Relaxed structures: CdZn3Se4

Biaxial strain was applied to CdZn3Se4 in the (001) plane. Positive strain is tensile. The atoms and the rest of the lattice relaxed, so that the only stress is the imposed one.

CdZn3Se4 (P-43m), -0.8% biaxial strain in the (001) plane, relaxed in PBEsol (VASP):
{"group": "P-42m", "cell": {"a": 5.704, "c": 5.809}, "sites": [["Cd", "1a", 0, 0, 0], ["Se", "4n", 0.2615, 0.2615, 0.7386], ["Zn", "1d", 0.5, 0.5, 0], ["Zn", "2f", 0, 0.5, 0.5]]}

CdZn3Se4 (P-43m), +0.8% biaxial strain in the (001) plane, relaxed in PBEsol (VASP):
{"group": "P-42m", "cell": {"a": 5.796, "c": 5.692}, "sites": [["Cd", "1a", 0, 0, 0], ["Se", "4n", 0.2614, 0.2614, 0.7385], ["Zn", "1d", 0.5, 0.5, 0], ["Zn", "2f", 0, 0.5, 0.5]]}

CdZn3Se4 (P-43m), +1.6% biaxial strain in the (001) plane, relaxed in PBEsol (VASP):
{"group": "P-42m", "cell": {"a": 5.842, "c": 5.632}, "sites": [["Cd", "1a", 0, 0, 0], ["Se", "4n", 0.2613, 0.2613, 0.7385], ["Zn", "1d", 0.5, 0.5, 0], ["Zn", "2f", 0, 0.5, 0.5]]}

CdZn3Se4 (P-43m), +1.6% biaxial strain in the (001) plane, other dimensions held, relaxed in PBEsol (VASP):
{"group": "P-42m", "cell": {"a": 5.842, "c": 5.75}, "sites": [["Cd", "1a", 0, 0, 0], ["Se", "4n", 0.2612, 0.2612, 0.7387], ["Zn", "1d", 0.5, 0.5, 0], ["Zn", "2f", 0, 0.5, 0.5]]}
